BiVO4 (P-4m2)

The starting structure is that of ZrO2 (P4_2/nmc), with Zr replaced by equal parts of Bi and V in one ordered arrangement.

Quantum ESPRESSO relaxed the cell in PBE, with PseudoDojo 0.4.1 norm-conserving PBE pseudopotentials, cutoffs of 80 Ry for the orbitals and 320 Ry for the density, and Gaussian smearing of 0.1 eV. A copy was also relaxed with rev-vdW-DF2 (VASP).

Computing times, on virtual CPUs of a shared server
Method | k-points | One run
PBE (Quantum ESPRESSO) | 10×10×6 | 2 min on 4 CPUs
rev-vdW-DF2 (VASP) | 10×10×6 | not given
r2SCAN (VASP) | 10×10×6 | not given
One run is the wall time to compute the 6-atom cell from scratch, at fixed geometry with those k-points, plus any analysis of its bands, orbitals and charges, which differs between methods.

A machine-learned potential finds that this structure, once disturbed, distorts and gains at least 358 meV per atom. The density of states is a broadened average over interpolated bands, and can be 20% or more from the value at the Fermi level itself. So the relaxed lattice, and any moduli, can be off.

data_BiVO4
_symmetry_space_group_name_H-M 'P-4m2'
_symmetry_Int_Tables_number 115
_cell_length_a 3.459
_cell_length_b 3.459
_cell_length_c 6.194
_cell_angle_alpha 90
_cell_angle_beta 90
_cell_angle_gamma 90
loop_
_atom_site_label
_atom_site_fract_x
_atom_site_fract_y
_atom_site_fract_z
O1 0 0.5 0.3845
O2 0.5 0 0.2228
V1 0.5 0.5 0.5
Bi1 0 0 0

Property | PBE | rev-vdW-DF2
Formation energy (eV/atom) | −1.392 | n/a
Volume per atom (Å³) | 12.35 | 11.95
Density of states at E_F (states/eV per atom) | 0.17 | 0.29

It has no band gap in PBE, and the states at the Fermi level are mainly V d and O p. The machine-learned potential MACE-MPA-0 has no result, as it relaxes the crystal to another structure.

A sample of this composition has been made, with a cell that fits C2/c (quoted by Mohamed et al., 2019).

At 0 K, local-orbital WC in the program SIESTA finds it unstable, with imaginary vibration at the zone centre (down to 278i cm⁻¹).